Relaxed structures: ZrNbSn2S8

In ZrNbSn2S8, every S atom was replaced by Se or Te. Each began in the structure of ZrNbSn2S8, and the atoms and the lattice relaxed within its symmetry.

ZrNbSn2S8 (Pm), relaxed in rev-vdW-DF2 (VASP):
{"group": "Pm", "cell": {"a": 6.469, "b": 3.604, "c": 11.62, "beta": 90.3}, "sites": [["Nb", "1b", 0.1571, 0.5, 0.8557], ["S", "1a", 0.0042, 0, 0.5033], ["S", "1a", 0.0236, 0, 0.9926], ["S", "1a", 0.3306, 0, 0.7494], ["S", "1a", 0.6677, 0, 0.2479], ["S", "1b", 0.1732, 0.5, 0.2489], ["S", "1b", 0.4632, 0.5, 0.0009], ["S", "1b", 0.4992, 0.5, 0.5036], ["S", "1b", 0.8428, 0.5, 0.7532], ["Sn", "1a", 0.6665, 0, 0.8931], ["Sn", "1b", 0.8355, 0.5, 0.3758], ["Zr", "1a", 0.3363, 0, 0.3755]]}

ZrNbSn2Se8 (Pm), relaxed in rev-vdW-DF2 (VASP):
{"group": "Pm", "cell": {"a": 6.789, "b": 3.726, "c": 12.182, "beta": 90.09}, "sites": [["Nb", "1b", 0.1538, 0.5, 0.1449], ["Se", "1a", 0.0134, 0, 0.4929], ["Se", "1a", 0.0225, 0, 0.0032], ["Se", "1a", 0.33, 0, 0.254], ["Se", "1a", 0.6661, 0, 0.7563], ["Se", "1b", 0.1768, 0.5, 0.7557], ["Se", "1b", 0.4536, 0.5, 0.9948], ["Se", "1b", 0.4976, 0.5, 0.4925], ["Se", "1b", 0.8437, 0.5, 0.2515], ["Sn", "1a", 0.6664, 0, 0.105], ["Sn", "1b", 0.8364, 0.5, 0.623], ["Zr", "1a", 0.3397, 0, 0.6261]]}

ZrNbSn2Te8 (Pm), relaxed in rev-vdW-DF2 (VASP):
{"group": "Pm", "cell": {"a": 7.456, "b": 3.87, "c": 12.898, "beta": 90.62}, "sites": [["Nb", "1b", 0.1467, 0.5, 0.8665], ["Sn", "1a", 0.6589, 0, 0.8821], ["Sn", "1b", 0.839, 0.5, 0.3797], ["Te", "1a", 0.0042, 0, 0.0044], ["Te", "1a", 0.045, 0, 0.5125], ["Te", "1a", 0.3138, 0, 0.7438], ["Te", "1a", 0.6613, 0, 0.2363], ["Te", "1b", 0.1776, 0.5, 0.2398], ["Te", "1b", 0.44, 0.5, 0.0099], ["Te", "1b", 0.5078, 0.5, 0.5143], ["Te", "1b", 0.8513, 0.5, 0.7394], ["Zr", "1a", 0.3543, 0, 0.3713]]}

ZrNbSn2Se8 (Pm), held on the lattice of ZrNbSn2S8, relaxed in r2SCAN+D3(BJ) (VASP):
{"group": "Pm", "cell": {"a": 6.43, "b": 3.6, "c": 11.712, "beta": 90.38}, "sites": [["Nb", "1b", 0.1582, 0.5, 0.8643], ["Se", "1a", 0.0089, 0, 0.5135], ["Se", "1a", 0.017, 0, 0.006], ["Se", "1a", 0.3297, 0, 0.7403], ["Se", "1a", 0.6685, 0, 0.2373], ["Se", "1b", 0.1677, 0.5, 0.2377], ["Se", "1b", 0.4738, 0.5, 0.0108], ["Se", "1b", 0.4967, 0.5, 0.5138], ["Se", "1b", 0.8402, 0.5, 0.7408], ["Sn", "1a", 0.6675, 0, 0.8849], ["Sn", "1b", 0.8328, 0.5, 0.3784], ["Zr", "1a", 0.3389, 0, 0.3721]]}

ZrNbSn2Se8 (Pm), held on the lattice of ZrNbSn2S8, relaxed in rev-vdW-DF2 (VASP):
{"group": "Pm", "cell": {"a": 6.47, "b": 3.604, "c": 11.622, "beta": 90.3}, "sites": [["Nb", "1b", 0.1569, 0.5, 0.8651], ["Se", "1a", 0.0141, 0, 0.5167], ["Se", "1a", 0.0183, 0, 0.0092], ["Se", "1a", 0.3272, 0, 0.7385], ["Se", "1a", 0.6653, 0, 0.2331], ["Se", "1b", 0.1697, 0.5, 0.2354], ["Se", "1b", 0.468, 0.5, 0.014], ["Se", "1b", 0.4938, 0.5, 0.5173], ["Se", "1b", 0.8457, 0.5, 0.7361], ["Sn", "1a", 0.6679, 0, 0.8842], ["Sn", "1b", 0.8317, 0.5, 0.3788], ["Zr", "1a", 0.3413, 0, 0.3717]]}
